Relaxed structures: MgCdSTe

One point defect at a time was put into MgCdSTe: Mg vacancy; S vacancy; O interstitial. The perfect cell has 32 atoms. Its lattice was held, and the atoms relaxed.

MgCdSTe (I212121), relaxed in r2SCAN+rVV10 (our DFT code):
{"group": "I2_12_12_1", "cell": {"a": 6.121, "b": 6.13, "c": 12.134}, "sites": [["Cd", "4c", 0, 0.25, 0.864], ["Mg", "4c", 0, 0.25, 0.3532], ["S", "4a", 0.2413, 0, 0.25], ["Te", "4b", 0.25, 0.4841, 0.5]]}

MgCdSTe (I212121), relaxed in HSE06 (our DFT code):
{"group": "I2_12_12_1", "cell": {"a": 6.142, "b": 6.15, "c": 12.232}, "sites": [["Cd", "4c", 0, 0.25, 0.8645], ["Mg", "4c", 0, 0.25, 0.3535], ["S", "4a", 0.2412, 0, 0.25], ["Te", "4b", 0.25, 0.484, 0.5]]}

MgCdSTe (I212121), relaxed in CAM-B3LYP (our DFT code):
{"group": "I2_12_12_1", "cell": {"a": 6.144, "b": 6.145, "c": 12.245}, "sites": [["Cd", "4c", 0, 0.25, 0.885], ["Mg", "4c", 0, 0.25, 0.3956], ["S", "4b", 0.25, 0.0105, 0.5], ["Te", "4a", 0.2341, 0.5, 0.25]]}

MgCdSTe (I212121), relaxed in PBEsol+D3 (SIESTA):
{"group": "I2_12_12_1", "cell": {"a": 6.093, "b": 6.123, "c": 11.945}, "sites": [["Cd", "4c", 0, 0.25, 0.8635], ["Mg", "4c", 0, 0.25, 0.3528], ["S", "4a", 0.2457, 0, 0.25], ["Te", "4b", 0.25, 0.4858, 0.5]]}

A neutral Mg vacancy in MgCdSTe (I212121), 32-atom cell, spin-polarized, relaxed in r2SCAN (our DFT code):
31
Lattice="-6.1532 -6.1464 0 6.1532 -6.1464 0 0 -6.1464 12.1982" pbc="T T T"
S 1.551 -9.297 0.018
S -1.551 -6.069 0.018
S 4.617 -6.097 0.007
S 1.536 -3.123 0.007
Mg 0.048 -10.824 1.285
Mg -0.048 -4.542 1.285
Cd 3.143 -7.756 1.407
Cd -3.143 -7.61 1.407
Te -1.462 -9.222 3.019
Te 1.462 -6.144 3.019
Te 1.287 -12.463 3.193
Te -1.287 -2.903 3.193
Cd 3.077 -10.756 4.633
Cd -3.077 -10.756 4.825
Mg 0 -7.683 4.862
S -1.569 -12.321 6.061
S -4.584 -9.192 6.061
S 1.535 -9.186 6.085
S -1.535 -6.18 6.085
Mg -3.123 -7.69 7.276
Mg 3.123 -7.676 7.276
Cd -0.067 -10.827 7.407
Cd 0.067 -4.539 7.407
Te -4.525 -12.316 9.132
Te -1.628 -9.197 9.132
Te 1.622 -12.287 9.154
Te 4.531 -9.225 9.154
Cd 0 -13.829 10.84
Cd 0 -7.683 10.817
Mg -3.077 -10.756 10.911
Mg 3.077 -10.756 10.953

A neutral Mg vacancy in MgCdSTe (I212121), 32-atom cell, spin-polarized, relaxed in PBEsol (our DFT code):
31
Lattice="-6.1111 -6.0923 0 6.1111 -6.0923 0 0 -6.0923 12.1426" pbc="T T T"
S 1.548 -9.194 0.033
S 4.595 -6.072 0.007
S -1.548 -6.037 0.033
S 1.516 -3.066 0.007
Mg 0.062 -10.746 1.293
Mg -0.062 -4.485 1.293
Cd 3.14 -7.694 1.419
Cd -3.14 -7.537 1.419
Te -1.468 -9.146 3.004
Te 1.468 -6.085 3.004
Te 1.246 -12.399 3.226
Te 4.865 -8.924 3.226
Cd 3.056 -10.662 4.603
Cd -3.056 -10.662 4.802
Mg 0 -7.615 4.834
S -1.514 -12.208 5.987
S -4.597 -9.115 5.987
S 1.531 -9.128 6.054
S -1.531 -6.102 6.054
Mg -3.128 -7.626 7.215
Mg 3.128 -7.605 7.215
Cd -0.065 -10.729 7.375
Cd 0.065 -4.502 7.375
Te -4.49 -12.21 9.07
Te 1.601 -12.178 9.117
Te -1.622 -9.113 9.07
Te 4.51 -9.145 9.117
Cd 0 -7.615 10.746
Cd 0 -13.708 10.805
Mg -3.056 -10.662 10.864
Mg 3.056 -10.662 10.92

A neutral Mg vacancy in MgCdSTe (I212121), 32-atom cell, spin-polarized, relaxed in r2SCAN+rVV10 (our DFT code):
31
Lattice="-6.1296 -6.1215 0 6.1296 -6.1215 0 0 -6.1215 12.1341" pbc="T T T"
S 1.553 -9.26 0.028
S 4.605 -6.079 0.007
S -1.553 -6.044 0.028
S 1.524 -3.104 0.007
Mg 0.056 -10.79 1.286
Mg -0.056 -4.514 1.286
Cd 3.145 -7.728 1.408
Cd -3.145 -7.575 1.408
Te -1.458 -9.185 3.001
Te 1.458 -6.119 3.001
Te 1.262 -12.433 3.207
Te 4.868 -8.992 3.207
Cd 3.065 -10.713 4.605
Cd -3.065 -10.713 4.804
Mg 0 -7.652 4.839
S -1.541 -12.287 5.999
S -4.588 -9.138 5.999
S 1.532 -9.155 6.052
S -1.532 -6.148 6.052
Mg -3.124 -7.655 7.227
Mg 3.124 -7.648 7.227
Cd -0.064 -10.792 7.361
Cd 0.064 -4.511 7.361
Te -4.504 -12.264 9.067
Te 1.614 -12.238 9.112
Te -1.625 -9.161 9.067
Te 4.515 -9.187 9.112
Cd 0 -7.652 10.746
Cd 0 -13.773 10.801
Mg -3.065 -10.713 10.848
Mg 3.065 -10.713 10.904

A neutral S vacancy in MgCdSTe (I212121), 32-atom cell, relaxed in r2SCAN (our DFT code):
{"group": "C2", "cell": {"a": 12.306, "b": 12.293, "c": 13.662, "beta": 116.77}, "sites": [["Cd", "4c", 0.1209, 0.2219, 0.5668], ["Cd", "4c", 0.178, 0.7525, 0.6133], ["Cd", "4c", 0.1797, 0.0174, 0.1029], ["Cd", "4c", 0.1837, 0.5103, 0.1219], ["Mg", "4c", 0.0664, 0.5039, 0.3902], ["Mg", "4c", 0.0693, 0.7538, 0.8935], ["Mg", "4c", 0.0789, 0.2661, 0.8938], ["Mg", "4c", 0.1387, 0.9208, 0.3266], ["S", "2a", 0, 0.3825, 0], ["S", "2a", 0, 0.877, 0], ["S", "2b", 0, 0.6232, 0.5], ["S", "4c", 0.2303, 0.3707, 0.4894], ["S", "4c", 0.2468, 0.6405, 0.0056], ["Te", "4c", 0.1112, 0.8825, 0.7471], ["Te", "4c", 0.1131, 0.1329, 0.2466], ["Te", "4c", 0.1358, 0.3822, 0.7471], ["Te", "4c", 0.1375, 0.642, 0.2674]]}

A neutral S vacancy in MgCdSTe (I212121), 32-atom cell, relaxed in PBEsol (our DFT code):
{"group": "C2", "cell": {"a": 12.222, "b": 12.185, "c": 13.594, "beta": 116.72}, "sites": [["Cd", "4c", 0.1214, 0.2224, 0.5627], ["Cd", "4c", 0.1785, 0.02, 0.1045], ["Cd", "4c", 0.1789, 0.752, 0.6162], ["Cd", "4c", 0.1852, 0.5113, 0.1223], ["Mg", "4c", 0.0675, 0.5045, 0.3918], ["Mg", "4c", 0.0723, 0.7556, 0.8943], ["Mg", "4c", 0.0772, 0.2668, 0.8931], ["Mg", "4c", 0.1458, 0.909, 0.3194], ["S", "2a", 0, 0.3864, 0], ["S", "2a", 0, 0.8797, 0], ["S", "2b", 0, 0.6258, 0.5], ["S", "4c", 0.2313, 0.3689, 0.4891], ["S", "4c", 0.2486, 0.6396, 0.0061], ["Te", "4c", 0.1096, 0.8855, 0.7453], ["Te", "4c", 0.1119, 0.1309, 0.2499], ["Te", "4c", 0.1373, 0.382, 0.7457], ["Te", "4c", 0.1387, 0.6443, 0.2678]]}

A neutral S vacancy in MgCdSTe (I212121), 32-atom cell, relaxed in r2SCAN+rVV10 (our DFT code):
{"group": "C2", "cell": {"a": 12.259, "b": 12.243, "c": 13.594, "beta": 116.8}, "sites": [["Cd", "4c", 0.1216, 0.2168, 0.5635], ["Cd", "4c", 0.1773, 0.7537, 0.6143], ["Cd", "4c", 0.1786, 0.0202, 0.1027], ["Cd", "4c", 0.1847, 0.5099, 0.1223], ["Mg", "4c", 0.0656, 0.5031, 0.3908], ["Mg", "4c", 0.07, 0.7554, 0.8932], ["Mg", "4c", 0.0787, 0.267, 0.893], ["Mg", "4c", 0.1456, 0.9164, 0.323], ["S", "2a", 0, 0.3832, 0], ["S", "2a", 0, 0.8784, 0], ["S", "2b", 0, 0.6238, 0.5], ["S", "4c", 0.2294, 0.3695, 0.4891], ["S", "4c", 0.2468, 0.6415, 0.0059], ["Te", "4c", 0.1076, 0.8857, 0.7447], ["Te", "4c", 0.1126, 0.1335, 0.2483], ["Te", "4c", 0.1366, 0.6415, 0.2674], ["Te", "4c", 0.1387, 0.3818, 0.7462]]}

A neutral S vacancy in MgCdSTe (I212121), 32-atom cell, relaxed in PBEsol+D3 (SIESTA):
{"group": "C2", "cell": {"a": 12.246, "b": 12.185, "c": 13.423, "beta": 117.14}, "sites": [["Cd", "4c", 0.1219, 0.212, 0.5502], ["Cd", "4c", 0.1767, 0.7497, 0.6188], ["Cd", "4c", 0.1786, 0.0231, 0.1052], ["Cd", "4c", 0.1844, 0.514, 0.1216], ["Mg", "4c", 0.0641, 0.5012, 0.3898], ["Mg", "4c", 0.0748, 0.7606, 0.8929], ["Mg", "4c", 0.0765, 0.2693, 0.8924], ["Mg", "4c", 0.1499, 0.9067, 0.3194], ["S", "2a", 0, 0.3885, 0], ["S", "2a", 0, 0.8823, 0], ["S", "2b", 0, 0.6235, 0.5], ["S", "4c", 0.2299, 0.3662, 0.485], ["S", "4c", 0.2489, 0.6418, 0.0056], ["Te", "4c", 0.1065, 0.8931, 0.7398], ["Te", "4c", 0.1095, 0.1308, 0.2537], ["Te", "4c", 0.1351, 0.6444, 0.2683], ["Te", "4c", 0.1415, 0.3784, 0.7441]]}

A neutral O interstitial in MgCdSTe (I212121), 32-atom cell, relaxed in r2SCAN (our DFT code):
33
Lattice="-6.1532 -6.1464 0 6.1532 -6.1464 0 0 -6.1464 12.1982" pbc="T T T"
S 1.529 -3.127 0.006
Mg -0.028 -10.676 1.185
Cd -3.101 -7.631 1.341
Mg -0.004 -4.609 1.252
Cd 3.144 -7.722 1.361
Te 1.458 -12.157 2.94
Te -1.511 -9.206 3.012
Te 1.415 -6.244 2.961
Te -1.337 -3.027 3.094
Cd -3.017 -10.936 4.569
Cd 3.08 -10.692 4.665
Mg 0.057 -13.624 4.793
Mg -0.031 -7.707 4.807
O -4.66 -8.117 5.928
S -1.61 -6.236 6.021
S -1.537 -12.35 6.119
S 1.515 -9.157 6.078
S -4.423 -9.732 6.375
Mg -3.242 -7.616 7.241
Mg 3.067 -7.702 7.333
Cd -0.077 -10.683 7.516
Cd -0.216 -4.827 7.612
Te 1.602 -12.218 9.126
Te -1.704 -9.09 9.103
Te -4.505 -12.34 9.161
Te 4.512 -9.192 9.165
Cd 0.025 -13.78 10.789
Cd -0.008 -7.708 10.814
Mg -3.069 -10.713 10.868
Mg 3.06 -10.745 10.936
S 1.557 -15.388 12.146
S -1.547 -12.197 12.158
S 4.616 -12.218 12.174

A neutral O interstitial in MgCdSTe (I212121), 32-atom cell, relaxed in PBEsol (our DFT code):
33
Lattice="-6.1111 -6.0923 0 6.1111 -6.0923 0 0 -6.0923 12.1426" pbc="T T T"
S 1.518 -3.071 0.009
Mg -0.033 -10.572 1.173
Mg -0.009 -4.569 1.236
Cd -3.075 -7.565 1.344
Cd 3.124 -7.648 1.353
Te 1.451 -12.048 2.92
Te 1.402 -6.196 2.944
Te -1.52 -9.137 3.011
Te -1.34 -2.997 3.072
Cd -3.013 -10.857 4.561
Cd 3.051 -10.592 4.63
Mg 0.062 -13.512 4.772
Mg -0.037 -7.643 4.794
O -4.611 -8.066 5.903
S -1.597 -6.142 5.984
S -1.52 -12.229 6.094
S 1.498 -9.108 6.051
S -4.369 -9.673 6.378
Mg -3.209 -7.519 7.209
Mg 3.047 -7.645 7.287
Cd -0.087 -10.587 7.485
Cd -0.21 -4.776 7.574
Te -4.475 -12.234 9.109
Te 1.582 -12.096 9.09
Te 4.488 -9.112 9.127
Te -1.695 -8.997 9.057
Cd 0.029 -13.661 10.734
Mg -3.046 -10.621 10.821
Cd -0.004 -7.64 10.756
Mg 3.04 -10.646 10.901
S 1.551 -15.228 12.089
S -1.537 -12.12 12.098
S 4.59 -12.134 12.116

A neutral O interstitial in MgCdSTe (I212121), 32-atom cell, relaxed in r2SCAN+rVV10 (our DFT code):
33
Lattice="-6.1296 -6.1215 0 6.1296 -6.1215 0 0 -6.1215 12.1341" pbc="T T T"
S 1.525 -3.112 0.009
Mg -0.034 -10.622 1.177
Mg -0.002 -4.594 1.243
Cd -3.09 -7.595 1.332
Cd 3.145 -7.697 1.354
Te 1.447 -12.101 2.919
Te 1.407 -6.231 2.94
Te -1.518 -9.168 3.002
Te -1.325 -3.022 3.083
Cd -3.017 -10.899 4.548
Cd 3.065 -10.651 4.642
Mg 0.059 -13.57 4.766
Mg -0.033 -7.679 4.786
O -4.631 -8.088 5.886
S 1.507 -9.126 6.048
S -1.606 -6.209 5.985
S -1.53 -12.301 6.087
S -4.41 -9.7 6.351
Mg -3.225 -7.587 7.201
Mg 3.055 -7.672 7.29
Cd -0.083 -10.64 7.475
Cd -0.228 -4.804 7.575
Te -4.486 -12.286 9.108
Te 1.601 -12.164 9.073
Te 4.493 -9.146 9.124
Te -1.696 -9.046 9.057
Cd 0.033 -13.719 10.735
Mg -3.056 -10.668 10.81
Cd -0.001 -7.674 10.76
Mg 3.049 -10.701 10.883
S 1.555 -15.321 12.083
S 4.601 -12.17 12.11
S -1.541 -12.148 12.091

A neutral O interstitial in MgCdSTe (I212121), 32-atom cell, relaxed in HSE06 (our DFT code):
33
Lattice="-6.1495 -6.1421 0 6.1495 -6.1421 0 0 -6.1421 12.2318" pbc="T T T"
S 1.526 -3.122 0.006
Mg -0.021 -10.677 1.188
Cd -3.097 -7.63 1.35
Mg -0.008 -4.602 1.258
Cd 3.13 -7.71 1.367
Te 1.457 -12.157 2.953
Te -1.493 -9.197 3.013
Te 1.413 -6.227 2.973
Te -1.343 -3.015 3.097
Cd -2.999 -10.924 4.571
Cd 3.079 -10.68 4.669
Mg 0.061 -13.62 4.816
Mg -0.029 -7.695 4.82
O -4.669 -8.127 5.968
S -1.608 -6.223 6.04
S -1.536 -12.339 6.134
S 1.513 -9.15 6.094
S -4.409 -9.73 6.384
Mg -3.244 -7.598 7.261
Mg 3.066 -7.696 7.354
Cd -0.077 -10.671 7.541
Cd -0.203 -4.826 7.636
Te -1.713 -9.084 9.124
Te -4.501 -12.341 9.192
Te 1.598 -12.206 9.155
Te 4.508 -9.192 9.184
Cd 0.02 -13.775 10.812
Cd -0.015 -7.707 10.838
Mg -3.068 -10.709 10.897
Mg 3.057 -10.735 10.966
S 1.555 -15.377 12.178
S -1.546 -12.191 12.192
S 4.611 -12.211 12.207

A neutral O interstitial in MgCdSTe (I212121), 32-atom cell, relaxed in CAM-B3LYP (our DFT code):
33
Lattice="-6.1444 -6.1453 0 6.1444 -6.1453 0 0 -6.1453 12.2452" pbc="T T T"
S 1.522 -3.133 0.003
Mg -0.014 -10.693 1.202
Mg -0.006 -4.605 1.271
Cd 3.125 -7.715 1.378
Cd -3.098 -7.636 1.359
Te 1.46 -12.167 2.966
Te -1.482 -9.198 3.01
Te 1.415 -6.227 2.981
Te -1.337 -3.013 3.102
Cd -2.982 -10.925 4.558
Cd 3.085 -10.683 4.667
Mg 0.067 -13.622 4.826
Mg -0.028 -7.697 4.816
O -4.671 -8.116 5.987
S -1.538 -12.348 6.137
S 1.516 -9.141 6.099
S -1.602 -6.233 6.051
S -4.416 -9.737 6.362
Mg -3.249 -7.59 7.272
Mg 3.063 -7.695 7.375
Cd -0.071 -10.678 7.552
Cd -0.195 -4.829 7.651
Te -1.717 -9.1 9.129
Te -4.505 -12.353 9.209
Te 1.591 -12.217 9.17
Te 4.505 -9.201 9.188
Cd 0.012 -13.788 10.819
Cd -0.028 -7.716 10.841
Mg -3.069 -10.718 10.901
Mg 3.053 -10.74 10.966
S 1.552 -15.397 12.193
S -1.545 -12.188 12.208
S 4.603 -12.209 12.222
